Relaxed structures: Au

Biaxial strain was applied to pure Au in the (001) plane. Positive strain is tensile. The atoms and the rest of the lattice relaxed, so that the only stress is the imposed one.

Au (Fm-3m), -0.8% biaxial strain in the (001) plane, relaxed in PBEsol (VASP):
{"group": "I4/mmm", "cell": {"a": 2.862, "c": 4.136}, "sites": [["Au", "2a", 0, 0, 0]]}

Au (Fm-3m), +0.8% biaxial strain in the (001) plane, relaxed in PBEsol (VASP):
{"group": "I4/mmm", "cell": {"a": 2.908, "c": 4.021}, "sites": [["Au", "2a", 0, 0, 0]]}

Au (Fm-3m), +1.6% biaxial strain in the (001) plane, relaxed in PBEsol (VASP):
{"group": "I4/mmm", "cell": {"a": 2.931, "c": 3.964}, "sites": [["Au", "2a", 0, 0, 0]]}

Au (Fm-3m), +1.6% biaxial strain in the (001) plane, other dimensions held, relaxed in PBEsol (VASP):
{"group": "I4/mmm", "cell": {"a": 2.931, "c": 4.08}, "sites": [["Au", "2a", 0, 0, 0]]}
